Cubic Cd2Bi2O7 from first principles

This crystal was derived from Cd2Sb2O7 (Fd-3m) by replacing Sb by Bi.

The geometry is from PBEsol (VASP, 520 eV cutoff) under symmetry constraints. Values from the machine-learned potential MACE-MPA-0 follow a separate relaxation.

Computing times, on virtual CPUs of a shared server
Method | k-points | One run
PBEsol (VASP) | 6×6×6 | 2.9 min on 4 CPUs
MACE-MPA-0 | n/a | under 1 s on 1 CPU
One run is the wall time to compute the 22-atom cell from scratch, at fixed geometry with those k-points, plus any analysis of its bands, orbitals and charges, which differs between methods.

The density of states is a broadened average over interpolated bands, and can be 20% or more from the value at the Fermi level itself. The orbitals' densities at the program's own Fermi level add up to more than the PBEsol density of states. Two such values in three are over 10% too low, and some by half. A review of the runs doubts the density of states, as the average over energy may be centred away from the program's own Fermi level.

The crystal is cubic, Fd-3m (No. 227, origin choice 1), with a = 10.703 Å. Its sites are O 48f (0, 0, 0.2088), 8b (0, 0, 1/2); Cd 16d (0.1250, 0.1250, 0.6250); Bi 16c (0.1250, 0.1250, 0.1250).

Formation energy (eV/atom): PBEsol gives −0.960, MACE-MPA-0 gives −1.038
Volume per atom (Å³): PBEsol gives 13.93, MACE-MPA-0 gives 14.54
Bulk modulus (GPa): MACE-MPA-0 gives 103
Density of states within 0.4 eV of E_F (states/eV per atom): PBEsol gives 0.11

It has no band gap in PBEsol, and the states at the Fermi level are mainly O p.

At 0 K, MACE-MPA-0 finds no imaginary vibration at the zone centre.